Relaxed structures: InGa3P4

In InGa3P4, every Ga atom was replaced by B or Al. Each began in the structure of InGa3P4, and the atoms and the lattice relaxed within its symmetry.

InGa3P4 (P-4m2), relaxed in PBEsol (VASP):
{"group": "P-4m2", "cell": {"a": 3.915, "c": 11.14}, "sites": [["Ga", "1d", 0, 0, 0.5], ["Ga", "2f", 0.5, 0.5, 0.2599], ["In", "1a", 0, 0, 0], ["P", "2g", 0, 0.5, 0.38], ["P", "2g", 0, 0.5, 0.8589]]}

InGa3P4 (P-4m2), relaxed in LDA (CP2K):
{"group": "P-4m2", "cell": {"a": 3.889, "c": 11.072}, "sites": [["Ga", "1d", 0, 0, 0.5], ["Ga", "2f", 0.5, 0.5, 0.2598], ["In", "1a", 0, 0, 0], ["P", "2g", 0, 0.5, 0.38], ["P", "2g", 0, 0.5, 0.859]]}

InAl3P4 (P-4m2), relaxed in PBEsol (VASP):
{"group": "P-4m2", "cell": {"a": 3.938, "c": 11.138}, "sites": [["Al", "1d", 0, 0, 0.5], ["Al", "2f", 0.5, 0.5, 0.259], ["In", "1a", 0, 0, 0], ["P", "2g", 0, 0.5, 0.3795], ["P", "2g", 0, 0.5, 0.8595]]}

InAl3P4 (P-4m2), held on the lattice of InGa3P4, relaxed in PBEsol (VASP):
{"group": "P-4m2", "cell": {"a": 3.915, "c": 11.14}, "sites": [["Al", "1d", 0, 0, 0.5], ["Al", "2f", 0.5, 0.5, 0.259], ["In", "1a", 0, 0, 0], ["P", "2g", 0, 0.5, 0.3795], ["P", "2g", 0, 0.5, 0.8595]]}
